Relaxed structures: Cu2GaAlO4

One point defect at a time was put into strained Cu2GaAlO4: Cu-on-Al antisite; Al-on-Cu antisite; Cu-on-Ga antisite. The perfect cell has 32 atoms. Its lattice was held, and the atoms relaxed.

Cu2GaAlO4 (P-3m1), under -1.2% of biaxial strain in the (0001) plane, relaxed in PBEsol (VASP):
{"group": "P-3m1", "cell": {"a": 2.877, "c": 11.42}, "sites": [["Al", "1a", 0, 0, 0], ["Cu", "2d", "1/3", "2/3", 0.7537], ["Ga", "1b", 0, 0, 0.5], ["O", "2d", "1/3", "2/3", 0.5918], ["O", "2d", "1/3", "2/3", 0.9161]]}

A neutral Cu-on-Al antisite in Cu2GaAlO4 (P-3m1), under -1.2% of biaxial strain in the (0001) plane, 32-atom cell, spin-polarized, relaxed in PBEsol (VASP):
{"group": "P-3m1", "cell": {"a": 5.753, "c": 11.42}, "sites": [["Al", "3e", 0, 0.5, 0], ["Cu", "1a", 0, 0, 0], ["Cu", "2d", "1/3", "2/3", 0.7534], ["Cu", "6i", 0.1705, 0.3409, 0.2463], ["Ga", "1b", 0, 0, 0.5], ["Ga", "3f", 0, 0.5, 0.5], ["O", "2d", "1/3", "2/3", 0.5916], ["O", "2d", "1/3", "2/3", 0.9143], ["O", "6i", 0.1666, 0.3332, 0.4082], ["O", "6i", 0.1745, 0.3489, 0.0866]]}

A neutral Al-on-Cu antisite in Cu2GaAlO4 (P-3m1), under -1.2% of biaxial strain in the (0001) plane, 32-atom cell, relaxed in PBEsol (VASP):
{"group": "P3m1", "cell": {"a": 5.753, "c": 11.42}, "sites": [["Al", "1a", 0, 0, 0.7535], ["Al", "1c", "2/3", "1/3", 0.0006], ["Al", "3d", 0.167, 0.3341, 0.0022], ["Cu", "1b", "1/3", "2/3", 0.2463], ["Cu", "3d", 0.0015, 0.5008, 0.7539], ["Cu", "3d", 0.3343, 0.1672, 0.2462], ["Ga", "1c", "2/3", "1/3", 0.4996], ["Ga", "3d", 0.167, 0.334, 0.4978], ["O", "1a", 0, 0, 0.59], ["O", "1a", 0, 0, 0.9179], ["O", "1b", "1/3", "2/3", 0.0849], ["O", "1b", "1/3", "2/3", 0.4071], ["O", "3d", 0.0006, 0.5003, 0.9178], ["O", "3d", 0.0008, 0.5004, 0.5903], ["O", "3d", 0.3336, 0.1668, 0.0845], ["O", "3d", 0.3338, 0.1669, 0.4073]]}

A neutral Cu-on-Ga antisite in Cu2GaAlO4 (P-3m1), under -1.2% of biaxial strain in the (0001) plane, 32-atom cell, spin-polarized, relaxed in PBEsol (VASP):
{"group": "P-3m1", "cell": {"a": 5.753, "c": 11.42}, "sites": [["Al", "1a", 0, 0, 0], ["Al", "3e", 0, 0.5, 0], ["Cu", "1b", 0, 0, 0.5], ["Cu", "2d", "1/3", "2/3", 0.7535], ["Cu", "6i", 0.1699, 0.3398, 0.2471], ["Ga", "3f", 0, 0.5, 0.5], ["O", "2d", "1/3", "2/3", 0.5925], ["O", "2d", "1/3", "2/3", 0.9161], ["O", "6i", 0.1666, 0.3333, 0.0842], ["O", "6i", 0.1689, 0.3378, 0.4069]]}
